Relaxed structures: GeSi7

Hydrostatic pressure was applied to GeSi7. The atoms and the lattice relaxed at each pressure.

GeSi7 (Cmm2), at 1.5 GPa, relaxed in PBE (GPAW):
{"group": "Cmm2", "cell": {"a": 3.87, "b": 9.436, "c": 9.497}, "sites": [["Ge", "2b", 0, 0.5, 0.6793], ["Si", "2a", 0, 0, 0.1792], ["Si", "2a", 0, 0, 0.8268], ["Si", "2b", 0, 0.5, 0.3196], ["Si", "4e", 0, 0.1792, 0.0027], ["Si", "4e", 0, 0.3202, 0.4948]]}

GeSi7 (Cmm2), at 3 GPa, relaxed in PBE (GPAW):
{"group": "Cmm2", "cell": {"a": 3.851, "b": 9.376, "c": 9.439}, "sites": [["Ge", "2b", 0, 0.5, 0.6795], ["Si", "2a", 0, 0, 0.1793], ["Si", "2a", 0, 0, 0.8266], ["Si", "2b", 0, 0.5, 0.3194], ["Si", "4e", 0, 0.1794, 0.0027], ["Si", "4e", 0, 0.3201, 0.4949]]}

GeSi7 (Cmm2), at 4.5 GPa, relaxed in PBE (GPAW):
{"group": "Cmm2", "cell": {"a": 3.835, "b": 9.319, "c": 9.386}, "sites": [["Ge", "2b", 0, 0.5, 0.6797], ["Si", "2a", 0, 0, 0.1795], ["Si", "2a", 0, 0, 0.8264], ["Si", "2b", 0, 0.5, 0.3193], ["Si", "4e", 0, 0.1795, 0.0026], ["Si", "4e", 0, 0.3199, 0.495]]}
